Relaxed structures: SiGe

Films of SiGe with (11-20) faces were cut to different thicknesses. Hydrogen caps every broken bond. The in-plane lattice was held at the bulk's, and all atoms relaxed.

The (11-20) surface of SiGe (P63mc), 5.9 Å film, hydrogen-capped, relaxed in PBE (GPAW):
20
Lattice="6.5236 0 0 0 6.8463 0 0 0 19.4958" pbc="T T F"
H 3.35 1.865 6.524
H 0.089 4.982 6.524
H 6.462 1.841 6.569
H 3.201 5.006 6.569
Si 0.423 1.13 7.805
Ge 2.841 1.126 7.808
Si 3.684 5.716 7.805
Ge 6.102 5.72 7.808
Si 3.678 2.287 9.748
Ge 6.111 2.289 9.748
Si 0.416 4.559 9.748
Ge 2.849 4.558 9.748
Si 0.423 1.13 11.691
Ge 2.841 1.126 11.688
Si 3.684 5.716 11.691
Ge 6.102 5.72 11.688
H 6.462 1.841 12.927
H 3.201 5.006 12.927
H 3.35 1.865 12.972
H 0.089 4.982 12.972

The (11-20) surface of SiGe (P63mc), 7.9 Å film, hydrogen-capped, relaxed in PBE (GPAW):
24
Lattice="6.5236 0 0 0 6.8463 0 0 0 21.4724" pbc="T T F"
H 3.351 1.869 6.527
H 0.089 4.978 6.527
H 6.462 1.842 6.57
H 3.2 5.004 6.57
Si 0.423 1.129 7.804
Ge 2.84 1.126 7.808
Si 3.685 5.717 7.804
Ge 6.102 5.721 7.808
Si 3.674 2.283 9.754
Ge 6.112 2.285 9.753
Si 0.413 4.563 9.754
Ge 2.85 4.561 9.753
Si 0.413 1.14 11.719
Ge 2.85 1.138 11.72
Si 3.674 5.706 11.719
Ge 6.112 5.708 11.72
Si 3.685 2.294 13.668
Ge 6.102 2.297 13.665
Ge 2.84 4.549 13.665
Si 0.423 4.552 13.668
H 0.089 1.555 14.946
H 3.2 1.581 14.902
H 3.351 5.292 14.946
H 6.462 5.265 14.902

The (11-20) surface of SiGe (P63mc), 9.9 Å film, hydrogen-capped, relaxed in PBE (GPAW):
28
Lattice="6.5236 0 0 0 6.8463 0 0 0 23.4489" pbc="T T F"
H 3.351 1.868 6.527
H 0.09 4.979 6.527
H 6.462 1.841 6.571
H 3.2 5.005 6.571
Si 0.423 1.129 7.805
Ge 2.84 1.126 7.808
Si 3.685 5.718 7.805
Ge 6.102 5.721 7.808
Si 3.675 2.284 9.754
Ge 6.112 2.286 9.753
Si 0.413 4.562 9.754
Ge 2.85 4.561 9.753
Si 0.41 1.144 11.724
Ge 2.852 1.141 11.724
Si 3.671 5.703 11.724
Ge 6.114 5.705 11.724
Si 3.675 2.284 13.695
Ge 6.112 2.286 13.696
Si 0.413 4.562 13.695
Ge 2.85 4.561 13.696
Si 0.423 1.129 15.644
Ge 2.84 1.126 15.64
Si 3.685 5.718 15.644
Ge 6.102 5.721 15.64
H 6.462 1.841 16.878
H 3.351 1.868 16.922
H 0.09 4.979 16.922
H 3.2 5.005 16.878

The (11-20) surface of SiGe (P63mc), 11.9 Å film, hydrogen-capped, relaxed in PBE (GPAW):
32
Lattice="6.5236 0 0 0 6.8463 0 0 0 25.4255" pbc="T T F"
H 3.351 1.868 6.527
H 0.089 4.978 6.527
H 6.462 1.841 6.571
H 3.2 5.006 6.571
Si 0.423 1.129 7.806
Ge 2.84 1.126 7.809
Si 3.685 5.718 7.806
Ge 6.102 5.72 7.809
Si 3.675 2.285 9.755
Ge 6.112 2.286 9.754
Si 0.413 4.561 9.755
Ge 2.85 4.561 9.754
Si 0.41 1.142 11.725
Ge 2.852 1.141 11.725
Si 3.672 5.704 11.725
Ge 6.113 5.706 11.725
Si 3.672 2.281 13.701
Ge 6.113 2.283 13.701
Si 0.41 4.565 13.701
Ge 2.852 4.564 13.701
Si 0.413 1.138 15.671
Ge 2.85 1.137 15.671
Si 3.675 5.708 15.671
Ge 6.112 5.709 15.671
Si 3.685 2.295 17.62
Ge 6.102 2.297 17.616
Ge 2.84 4.549 17.616
Si 0.423 4.552 17.62
H 0.089 1.555 18.898
H 3.2 1.583 18.855
H 3.351 5.291 18.898
H 6.462 5.264 18.855
